BaMn3O4 (R-3c)

The starting structure is that of SrPd3O4 (Pm-3n), with Pd replaced by Mn, and Sr replaced by Ba.

VASP relaxed the atoms and the lattice in PBE+U, with PBE PAW potentials (O, Mn_pv, Ba_sv_GW), a 520 eV cutoff, Gaussian smearing of 0.05 eV, U = 3.9 eV on Mn d and 4×4×4 k-points along the computed cell's own vectors. r2SCAN was run once at that geometry, with no U, from the same starting spins. The spins are collinear and spin–orbit coupling is left out, so no moment has an orbital part. An atom's moment is the part within a sphere round it, so the atoms' moments needn't add up to the cell's. In a test, such moments on V to Ni lay typically 0.2 to 0.4 μB from measured ordered moments. In a test, a search of spin orders like the one below ended with antiparallel spins for three in four known antiferromagnets, and with parallel ones for seven in eight ferromagnets.

Computing times, on virtual CPUs of a shared Intel Xeon server
Method | k-points | Work | Runs | Total CPU time
PBE+U (VASP) | 4×4×4 | 1 cell of 16 atoms, relaxed | 13 | 85 min
r2SCAN (VASP) | 4×4×4 | 1 cell of 16 atoms, fixed geometry | 1 | 20 min
A total includes any relaxation, mostly from another method's geometry, and further runs for band edges, spin states, other properties or references, whose cells and meshes can differ.

A machine-learned potential finds that the relaxed structure, once disturbed, distorts and gains about 164 meV per atom or more. The PBE+U formation energy is against the pure elements, each relaxed by the same method but with no U on Mn. It includes the fitted corrections of Wang et al. (2021) that the Materials Project uses: −0.687 eV for each O and −1.668 eV for each Mn. In a test on known compounds, such values lay typically 0.05 eV per atom from measured enthalpies, and over 0.18 in one case of ten. It doesn't show whether the crystal is stable against other compounds.

Net spin moment of the 16-atom cell: PBE+U gives 0.00 μB, r2SCAN gives 0.00 μB
Formation energy: PBE+U gives −1.933 eV/atom
Volume: PBE+U gives 14.93 Å³ per atom

In PBE+U the state given has antiparallel spins that cancel, and a gap at the computed k-points. Its spins started with sizes of 5 μB on Mn. The crystal was first relaxed from a start with parallel spins, and two other patterns of signs were then tried at that geometry. The lower lay 97 meV per atom of Mn below the first state, so it was relaxed in its turn and is the one given. The first had parallel spins, with a net moment of 29.78 μB for this cell. An order that wasn't tried may lie lower. The relaxation kept the symmetry of the atoms and their starting spins. Any distortions of under 0.02 Å were then averaged out. The crystal started in the space group Pm-3n and ended in R-3c. That change may belong to this one state at 0 K, and need not be seen in a sample.

The crystal is trigonal (R-3c). Its 16-atom cell in POSCAR format:
BaMn3O4
1.0
6.2054 0.0699 -0.0699
0.0699 6.2054 -0.0699
-0.0699 -0.0699 6.2054
O Mn Ba
8 6 2
Direct
0.7184 0.25 0.2184
0.25 0.25 0.75
0.25 0.7816 0.2816
0.7816 0.7184 0.75
0.2184 0.2816 0.25
0.75 0.75 0.25
0.75 0.2184 0.7184
0.2816 0.75 0.7816
0.75 0.9892 0.4892
0.9892 0.5108 0.25
0.0108 0.4892 0.75
0.25 0.0108 0.5108
0.5108 0.75 0.0108
0.4892 0.25 0.9892
0.5 0.5 0.5
0 0 0

Spin moments in μB, in the same order of atoms:
PBE+U: 0.05 0.02 0.05 0.05 −0.05 −0.02 −0.05 −0.05 4.49 4.49 −4.49 −4.49 4.49 −4.49 0.00 0.00
r2SCAN: 0.05 −0.02 0.05 0.05 −0.05 0.02 −0.05 −0.05 4.33 4.33 −4.33 −4.33 4.33 −4.33 0.00 0.00